Crystal record: BaLaAgS2Se (Cmcm)

BaLaAgS2Se was built from BaLaCuS2Se (Cmcm) by replacing Cu by Ag.

Method
HSE06: hybrid DFT (our DFT code), gave the structure
r2SCAN: meta-GGA DFT (our DFT code), relaxed for itself
PET-MAD-S 1.6: machine-learned potential, relaxed for itself
TM: meta-GGA DFT (VASP), at the HSE06 geometry

Computing times, on virtual CPUs of a shared AMD EPYC server
Method | k-points | One run
HSE06 (our DFT code) | 7×7×3 | 58 s on 8 CPUs
r2SCAN (our DFT code) | 7×7×3 | 84 s on 1 CPU
TM (VASP) | 7×7×3 | not given
DD-PBE0 (our DFT code) | 4×4×2 | 91 s on 2 CPUs
PET-MAD-S 1.6 | n/a | under 1 s on 1 CPU
One run is the wall time to compute the 12-atom cell from scratch, at fixed geometry with those k-points, plus any analysis of its bands, orbitals and charges, which differs between methods. One run of DD-PBE0 (our DFT code) leaves out the run for its permittivity.

A machine-learned potential finds that this structure, once disturbed, distorts and gains at least 8 meV per atom. The formation energy's elemental references include the S8 molecule. TM is Tao and Mo's meta-GGA, which comes from an expansion of the density matrix. TM typically makes a semiconductor's gap 1.0 eV too narrow.

Properties
Property | Method and value
Band gap (eV) | HSE06 gives 2.51, r2SCAN gives 2.09, TM gives 1.73
Formation energy (eV/atom) | HSE06 gives −1.844, r2SCAN gives −1.912, PET-MAD-S 1.6 gives −1.926
Volume per atom (Å³) | HSE06 gives 27.88, r2SCAN gives 27.85, PET-MAD-S 1.6 gives 27.79
Harmonic-mean electron mass (m_e) | r2SCAN gives 0.937
Harmonic-mean hole mass (m_e) | r2SCAN gives 0.64
Highest TO phonon at Γ (cm⁻¹) | PET-MAD-S 1.6 gives 248

In HSE06 the gap is indirect.

Stability
At 0 K, PBEsol in our DFT code finds it unstable against strain.

Structure
data_BaLaAgS2Se
_symmetry_space_group_name_H-M 'Cmcm'
_symmetry_Int_Tables_number 63
_cell_length_a 4.269
_cell_length_b 14.091
_cell_length_c 11.122
_cell_angle_alpha 90
_cell_angle_beta 90
_cell_angle_gamma 90
loop_
_atom_site_label
_atom_site_fract_x
_atom_site_fract_y
_atom_site_fract_z
S1 0 0.3695 0.0682
Ag1 0 0.4773 0.25
Se1 0 0.0898 0.25
Ba1 0 0.2383 0.75
La1 0 0 0

Ba has 4 S at 3.31 and 2 Se at 3.23 Å.